Relaxed structures: HfPtPdCu

Films of HfPtPdCu with (100) faces were cut to different thicknesses. Each has the bulk's composition, and bare surfaces. The in-plane lattice was held at the bulk's, and all atoms relaxed.

HfPtPdCu (I-4m2), relaxed in r2SCAN+SOC:
{"group": "I-4m2", "cell": {"a": 3.987, "c": 7.715}, "sites": [["Cu", "2b", 0, 0, 0.5], ["Hf", "2a", 0, 0, 0], ["Pd", "2c", 0, 0.5, 0.25], ["Pt", "2d", 0, 0.5, 0.75]]}

The (100) surface of HfPtPdCu (I-4m2), 4.0 Å film, relaxed in r2SCAN:
8
Lattice="3.989 0 0 0 7.7217 0 0 0 14.9786" pbc="T T F"
Pd 0 5.678 6.204
Cu 1.995 0.245 6.519
Hf 1.995 3.666 6.577
Pt 0 1.993 6.857
Pt 1.995 5.854 8.122
Hf 0 7.527 8.402
Cu 0 4.106 8.46
Pd 1.995 1.817 8.774

The (100) surface of HfPtPdCu (I-4m2), 4.0 Å film, relaxed in PBEsol:
8
Lattice="3.9573 0 0 0 7.7115 0 0 0 14.9786" pbc="T T F"
Pd 0 5.75 6.29
Cu 1.979 0.172 6.538
Hf 1.979 3.684 6.573
Pt 0 1.961 6.784
Pt 1.979 5.817 8.195
Cu 0 4.028 8.44
Hf 0 7.54 8.405
Pd 1.979 1.894 8.688

The (100) surface of HfPtPdCu (I-4m2), 4.0 Å film, relaxed in r2SCAN+SOC:
8
Lattice="3.9867 0 0 0 7.7147 0 0 0 14.9786" pbc="T T F"
Pd 0 5.682 6.2
Cu 1.993 0.249 6.526
Hf 1.993 3.654 6.572
Pt 0 1.987 6.875
Pt 1.993 5.845 8.103
Hf 0 7.511 8.407
Cu 0 4.107 8.453
Pd 1.993 1.824 8.779

The (100) surface of HfPtPdCu (I-4m2), 5.9 Å film, relaxed in r2SCAN:
12
Lattice="3.989 0 0 0 7.7217 0 0 0 16.9573" pbc="T T F"
Cu 1.995 0.05 6.497
Pt 0 2.023 6.535
Hf 1.995 3.797 6.482
Pd 0 5.737 6.521
Pd 1.995 1.953 8.479
Cu 0 3.865 8.479
Pt 1.995 5.74 8.479
Hf 0 7.697 8.479
Pt 0 2.023 10.422
Pd 0 5.737 10.436
Cu 1.995 0.05 10.461
Hf 1.995 3.797 10.475

The (100) surface of HfPtPdCu (I-4m2), 5.9 Å film, relaxed in PBEsol:
12
Lattice="3.9573 0 0 0 7.7115 0 0 0 16.9573" pbc="T T F"
Cu 1.979 0.044 6.517
Hf 1.979 3.801 6.49
Pd 0 5.733 6.547
Pt 0 2 6.558
Pd 1.979 1.976 8.479
Cu 0 3.86 8.479
Pt 1.979 5.73 8.479
Hf 0 7.692 8.479
Cu 1.979 0.044 10.44
Pt 0 2 10.399
Pd 0 5.733 10.41
Hf 1.979 3.801 10.467

The (100) surface of HfPtPdCu (I-4m2), 5.9 Å film, relaxed in r2SCAN+SOC:
12
Lattice="3.9867 0 0 0 7.7147 0 0 0 16.9573" pbc="T T F"
Cu 1.993 0.049 6.499
Pt 0 2.018 6.538
Hf 1.993 3.792 6.486
Pd 0 5.737 6.522
Pd 1.993 1.948 8.479
Cu 0 3.861 8.479
Pt 1.993 5.738 8.479
Hf 0 7.689 8.479
Pt 0 2.018 10.419
Pd 0 5.737 10.435
Cu 1.993 0.049 10.459
Hf 1.993 3.792 10.472

The (100) surface of HfPtPdCu (I-4m2), 7.9 Å film, relaxed in r2SCAN:
16
Lattice="3.989 0 0 0 7.7217 0 0 0 18.9359" pbc="T T F"
Cu 1.995 0.072 6.451
Pt 0 2.005 6.541
Hf 1.995 3.795 6.513
Pd 0 5.73 6.475
Pt 1.995 5.774 8.427
Hf 0 7.709 8.417
Pd 1.995 1.942 8.528
Cu 0 3.859 8.475
Pd 0 5.803 10.407
Pt 0 1.914 10.508
Hf 1.995 3.848 10.519
Cu 1.995 7.72 10.461
Pt 1.995 5.866 12.394
Hf 0 7.656 12.423
Pd 1.995 1.869 12.461
Cu 0 3.933 12.485

The (100) surface of HfPtPdCu (I-4m2), 7.9 Å film, relaxed in PBEsol:
16
Lattice="3.9573 0 0 0 7.7115 0 0 0 18.9359" pbc="T T F"
Cu 1.979 0.06 6.478
Hf 1.979 3.805 6.528
Pd 0 5.729 6.512
Pt 0 1.986 6.575
Pt 1.979 5.761 8.444
Hf 0 7.7 8.427
Pd 1.979 1.949 8.529
Cu 0 3.857 8.478
Pd 0 5.805 10.407
Cu 1.979 0.001 10.458
Pt 0 1.905 10.492
Hf 1.979 3.844 10.509
Pd 1.979 1.873 12.423
Pt 1.979 5.842 12.361
Hf 0 7.661 12.408
Cu 0 3.916 12.458

The (100) surface of HfPtPdCu (I-4m2), 7.9 Å film, relaxed in r2SCAN+SOC:
16
Lattice="3.9867 0 0 0 7.7147 0 0 0 18.9359" pbc="T T F"
Cu 1.993 0.074 6.46
Pt 0 2.004 6.548
Hf 1.993 3.788 6.513
Pd 0 5.729 6.48
Pt 1.993 5.767 8.425
Hf 0 7.703 8.421
Pd 1.993 1.938 8.53
Cu 0 3.855 8.474
Pd 0 5.796 10.406
Pt 0 1.91 10.511
Hf 1.993 3.845 10.515
Cu 1.993 7.712 10.462
Pt 1.993 5.861 12.388
Hf 0 7.645 12.423
Pd 1.993 1.872 12.456
Cu 0 3.932 12.476

The (100) surface of HfPtPdCu (I-4m2), 9.9 Å film, relaxed in r2SCAN:
20
Lattice="3.989 0 0 0 7.7217 0 0 0 20.9146" pbc="T T F"
Cu 1.995 0.063 6.446
Pt 0 1.982 6.523
Hf 1.995 3.802 6.518
Pd 0 5.727 6.468
Cu 0 3.868 8.448
Pt 1.995 5.787 8.432
Hf 0 7.708 8.418
Pd 1.995 1.957 8.504
Pt 0 1.906 10.457
Hf 1.995 3.881 10.457
Pd 0 5.797 10.457
Cu 1.995 7.705 10.457
Pd 1.995 1.957 12.41
Cu 0 3.868 12.466
Pt 1.995 5.787 12.483
Hf 0 7.708 12.496
Pt 0 1.982 14.392
Hf 1.995 3.802 14.397
Pd 0 5.727 14.447
Cu 1.995 0.063 14.468

The (100) surface of HfPtPdCu (I-4m2), 9.9 Å film, relaxed in PBEsol:
20
Lattice="3.9573 0 0 0 7.7115 0 0 0 20.9146" pbc="T T F"
Cu 1.979 0.051 6.483
Hf 1.979 3.808 6.538
Pd 0 5.731 6.513
Pt 0 1.968 6.562
Hf 0 7.699 8.439
Pd 1.979 1.96 8.515
Cu 0 3.862 8.459
Pt 1.979 5.773 8.453
Pt 0 1.908 10.457
Hf 1.979 3.874 10.457
Pd 0 5.788 10.457
Cu 1.979 7.698 10.457
Pd 1.979 1.96 12.399
Cu 0 3.862 12.456
Pt 1.979 5.773 12.462
Hf 0 7.699 12.475
Cu 1.979 0.051 14.431
Pt 0 1.968 14.352
Hf 1.979 3.808 14.377
Pd 0 5.731 14.401

The (100) surface of HfPtPdCu (I-4m2), 9.9 Å film, relaxed in r2SCAN+SOC:
20
Lattice="3.9867 0 0 0 7.7147 0 0 0 20.9146" pbc="T T F"
Cu 1.993 0.067 6.456
Pt 0 1.986 6.53
Hf 1.993 3.794 6.516
Pd 0 5.727 6.472
Pt 1.993 5.78 8.429
Hf 0 7.7 8.423
Pd 1.993 1.951 8.507
Cu 0 3.864 8.45
Pt 0 1.906 10.457
Hf 1.993 3.878 10.457
Pd 0 5.789 10.457
Cu 1.993 7.694 10.457
Pd 1.993 1.951 12.408
Cu 0 3.864 12.465
Pt 1.993 5.78 12.485
Hf 0 7.7 12.492
Pt 0 1.986 14.384
Hf 1.993 3.794 14.399
Pd 0 5.727 14.443
Cu 1.993 0.067 14.458
